Relaxed structures: SnO2

Films of SnO2 with (0001) faces were cut to different thicknesses. Each has the bulk's composition, and bare surfaces. The in-plane lattice was held at the bulk's, and all atoms relaxed.

The (0001) surface of SnO2 (P3221), 6.3 Å film, relaxed in r2SCAN (VASP):
9
Lattice="5.2555 0 0 -2.6278 4.5514 0 0 0 18.1404" pbc="T T F"
O 1.714 3.704 7.478
O 1.747 0.526 7.965
O -0.686 1.732 8.216
Sn -1.865 3.246 8.341
Sn 3.435 0 9.07
Sn 0.762 1.305 9.799
O 1.942 2.819 9.924
O -0.881 4.025 10.175
O 4.342 0.847 10.662

The (0001) surface of SnO2 (P3221), 6.3 Å film, relaxed in LDA (CP2K):
9
Lattice="5.1283 0 0 -2.5641 4.4412 0 0 0 18.1404" pbc="T T F"
O 1.63 3.568 7.464
O 1.71 0.52 7.961
O -0.65 1.669 8.21
Sn -1.807 3.169 8.248
Sn 3.364 0 9.07
Sn 0.757 1.272 9.893
O 1.914 2.772 9.931
O -0.855 3.922 10.18
O 4.194 0.873 10.677

The (0001) surface of SnO2 (P3221), 8.3 Å film, relaxed in r2SCAN (VASP):
12
Lattice="5.2555 0 0 -2.6278 4.5514 0 0 0 20.2259" pbc="T T F"
O 0.981 2.961 7.064
Sn 2.674 2.486 7.834
O -1.473 4.084 7.85
O 3.822 1.054 8.404
Sn 0.25 3.889 8.753
O 1.657 2.692 9.651
O -0.532 4.463 10.575
Sn 1.762 1.728 11.472
O -0.196 1.769 11.822
O 2.456 3.318 12.376
Sn -0.863 3.479 12.392
O 2.201 0.63 13.162

The (0001) surface of SnO2 (P3221), 8.3 Å film, relaxed in LDA (CP2K):
12
Lattice="5.1283 0 0 -2.5641 4.4412 0 0 0 20.2259" pbc="T T F"
O 0.937 2.846 7.101
Sn 2.631 2.44 7.835
O -1.438 4.026 7.852
O 3.764 1.032 8.402
Sn 0.245 3.804 8.773
O 1.639 2.636 9.655
O -0.538 4.339 10.571
Sn 1.712 1.69 11.453
O -0.212 1.697 11.824
O 2.36 3.258 12.374
Sn -0.864 3.383 12.39
O 2.195 0.612 13.124

The (0001) surface of SnO2 (P3221), 10.4 Å film, relaxed in LDA (CP2K):
15
Lattice="5.1283 0 0 -2.5641 4.4412 0 0 0 22.3113" pbc="T T F"
O 0.705 3.494 7.122
Sn 2.415 3.084 7.82
O 0.883 0.246 7.892
O 3.55 1.666 8.348
Sn 2.582 0.012 8.801
O 1.407 3.231 9.658
O 1.933 0.337 10.639
Sn 1.148 1.989 11.156
O -0.674 1.843 11.672
O 2.095 2.834 12.653
Sn -1.281 2.242 13.51
O -0.332 3.907 13.963
O -0.229 0.888 14.42
Sn 1.463 3.633 14.491
O 2.674 2.357 15.189
